Relaxed structures: Na2AuGaF6

Biaxial strain was applied to Na2AuGaF6 in the (100) plane. Positive strain is tensile. Indices refer to the conventional cell of the ordered crystal (C2/m). The atoms and the rest of the lattice relaxed, so that the only stress is the imposed one.

Na2AuGaF6 (C2/m), relaxed in HSE06 (VASP):
{"group": "C2/m", "cell": {"a": 7.07, "b": 8.798, "c": 5.544, "beta": 120.54}, "sites": [["Au", "2c", 0, 0, 0.5], ["F", "4i", 0.1677, 0.5, 0.2995], ["F", "8j", 0.1781, 0.3498, 0.752], ["Ga", "2d", 0, 0.5, 0.5], ["Na", "4g", 0, 0.2771, 0]]}

Na2AuGaF6 (C2/m), -1% biaxial strain in the (100) plane, relaxed in HSE06 (VASP):
{"group": "C2/m", "cell": {"a": 7.05, "b": 8.71, "c": 5.487, "beta": 119.75}, "sites": [["Au", "2c", 0, 0, 0.5], ["F", "4i", 0.1688, 0.5, 0.2972], ["F", "8j", 0.1774, 0.3486, 0.7508], ["Ga", "2d", 0, 0.5, 0.5], ["Na", "4g", 0, 0.2754, 0]]}

Na2AuGaF6 (C2/m), -1% biaxial strain in the (100) plane, relaxed in PBEsol (GPAW):
{"group": "C2/m", "cell": {"a": 6.965, "b": 8.583, "c": 5.432, "beta": 117.69}, "sites": [["Au", "2c", 0, 0, 0.5], ["F", "4i", 0.1695, 0.5, 0.2867], ["F", "8j", 0.1774, 0.3439, 0.7487], ["Ga", "2d", 0, 0.5, 0.5], ["Na", "4g", 0, 0.2701, 0]]}

Na2AuGaF6 (C2/m), -1% biaxial strain in the (100) plane, relaxed in r2SCAN (VASP):
{"group": "C2/m", "cell": {"a": 6.916, "b": 8.431, "c": 5.342, "beta": 117.61}, "sites": [["Au", "2c", 0, 0, 0.5], ["F", "4i", 0.1688, 0.5, 0.2842], ["F", "8j", 0.1782, 0.3436, 0.7468], ["Ga", "2d", 0, 0.5, 0.5], ["Na", "4g", 0, 0.2707, 0]]}

Na2AuGaF6 (C2/m), -0.5% biaxial strain in the (100) plane, relaxed in HSE06 (VASP):
{"group": "C2/m", "cell": {"a": 7.06, "b": 8.754, "c": 5.515, "beta": 120.14}, "sites": [["Au", "2c", 0, 0, 0.5], ["F", "4i", 0.1683, 0.5, 0.2983], ["F", "8j", 0.1777, 0.3492, 0.7514], ["Ga", "2d", 0, 0.5, 0.5], ["Na", "4g", 0, 0.2763, 0]]}

Na2AuGaF6 (C2/m), -0.5% biaxial strain in the (100) plane, relaxed in PBEsol (GPAW):
{"group": "C2/m", "cell": {"a": 6.975, "b": 8.627, "c": 5.459, "beta": 118.09}, "sites": [["Au", "2c", 0, 0, 0.5], ["F", "4i", 0.1689, 0.5, 0.2881], ["F", "8j", 0.1776, 0.3446, 0.7496], ["Ga", "2d", 0, 0.5, 0.5], ["Na", "4g", 0, 0.2712, 0]]}

Na2AuGaF6 (C2/m), -0.5% biaxial strain in the (100) plane, relaxed in r2SCAN (VASP):
{"group": "C2/m", "cell": {"a": 6.918, "b": 8.474, "c": 5.369, "beta": 117.87}, "sites": [["Au", "2c", 0, 0, 0.5], ["F", "4i", 0.1684, 0.5, 0.2852], ["F", "8j", 0.1781, 0.3443, 0.7473], ["Ga", "2d", 0, 0.5, 0.5], ["Na", "4g", 0, 0.2705, 0]]}

Na2AuGaF6 (C2/m), +0.5% biaxial strain in the (100) plane, relaxed in HSE06 (VASP):
{"group": "C2/m", "cell": {"a": 7.081, "b": 8.842, "c": 5.571, "beta": 120.94}, "sites": [["Au", "2c", 0, 0, 0.5], ["F", "4i", 0.1672, 0.5, 0.3006], ["F", "8j", 0.1784, 0.3505, 0.7526], ["Ga", "2d", 0, 0.5, 0.5], ["Na", "4g", 0, 0.2779, 0]]}

Na2AuGaF6 (C2/m), +0.5% biaxial strain in the (100) plane, relaxed in PBEsol (GPAW):
{"group": "C2/m", "cell": {"a": 6.995, "b": 8.713, "c": 5.514, "beta": 118.89}, "sites": [["Au", "2c", 0, 0, 0.5], ["F", "4i", 0.1677, 0.5, 0.2905], ["F", "8j", 0.178, 0.346, 0.7511], ["Ga", "2d", 0, 0.5, 0.5], ["Na", "4g", 0, 0.2732, 0]]}

Na2AuGaF6 (C2/m), +0.5% biaxial strain in the (100) plane, relaxed in r2SCAN (VASP):
{"group": "C2/m", "cell": {"a": 6.935, "b": 8.559, "c": 5.423, "beta": 118.64}, "sites": [["Au", "2c", 0, 0, 0.5], ["F", "4i", 0.1671, 0.5, 0.2874], ["F", "8j", 0.1786, 0.3456, 0.7486], ["Ga", "2d", 0, 0.5, 0.5], ["Na", "4g", 0, 0.2727, 0]]}

Na2AuGaF6 (C2/m), +1% biaxial strain in the (100) plane, relaxed in HSE06 (VASP):
{"group": "C2/m", "cell": {"a": 7.089, "b": 8.886, "c": 5.599, "beta": 121.31}, "sites": [["Au", "2c", 0, 0, 0.5], ["F", "4i", 0.1666, 0.5, 0.3016], ["F", "8j", 0.1788, 0.3511, 0.7531], ["Ga", "2d", 0, 0.5, 0.5], ["Na", "4g", 0, 0.2787, 0]]}

Na2AuGaF6 (C2/m), +1% biaxial strain in the (100) plane, relaxed in PBEsol (GPAW):
{"group": "C2/m", "cell": {"a": 7.006, "b": 8.757, "c": 5.542, "beta": 119.3}, "sites": [["Au", "2c", 0, 0, 0.5], ["F", "4i", 0.167, 0.5, 0.2917], ["F", "8j", 0.1783, 0.3466, 0.7518], ["Ga", "2d", 0, 0.5, 0.5], ["Na", "4g", 0, 0.2742, 0]]}

Na2AuGaF6 (C2/m), +1% biaxial strain in the (100) plane, relaxed in r2SCAN (VASP):
{"group": "C2/m", "cell": {"a": 6.948, "b": 8.602, "c": 5.45, "beta": 119.09}, "sites": [["Au", "2c", 0, 0, 0.5], ["F", "4i", 0.1665, 0.5, 0.2889], ["F", "8j", 0.1789, 0.3463, 0.7496], ["Ga", "2d", 0, 0.5, 0.5], ["Na", "4g", 0, 0.2739, 0]]}

Na2AuGaF6 (C2/m), +1% biaxial strain in the (100) plane, other dimensions held, relaxed in HSE06 (VASP):
{"group": "C2/m", "cell": {"a": 7.087, "b": 8.886, "c": 5.598, "beta": 120.77}, "sites": [["Au", "2c", 0, 0, 0.5], ["F", "4i", 0.1679, 0.5, 0.302], ["F", "8j", 0.1775, 0.3511, 0.7517], ["Ga", "2d", 0, 0.5, 0.5], ["Na", "4g", 0, 0.278, 0]]}

Na2AuGaF6 (C2/m), +1% biaxial strain in the (100) plane, other dimensions held, relaxed in PBEsol (GPAW):
{"group": "C2/m", "cell": {"a": 7.002, "b": 8.757, "c": 5.542, "beta": 118.73}, "sites": [["Au", "2c", 0, 0, 0.5], ["F", "4i", 0.1684, 0.5, 0.292], ["F", "8j", 0.1772, 0.3467, 0.7504], ["Ga", "2d", 0, 0.5, 0.5], ["Na", "4g", 0, 0.2732, 0]]}

Na2AuGaF6 (C2/m), +1% biaxial strain in the (100) plane, other dimensions held, relaxed in r2SCAN (VASP):
{"group": "C2/m", "cell": {"a": 6.939, "b": 8.602, "c": 5.45, "beta": 118.46}, "sites": [["Au", "2c", 0, 0, 0.5], ["F", "4i", 0.1679, 0.5, 0.2889], ["F", "8j", 0.1778, 0.3463, 0.7479], ["Ga", "2d", 0, 0.5, 0.5], ["Na", "4g", 0, 0.2724, 0]]}
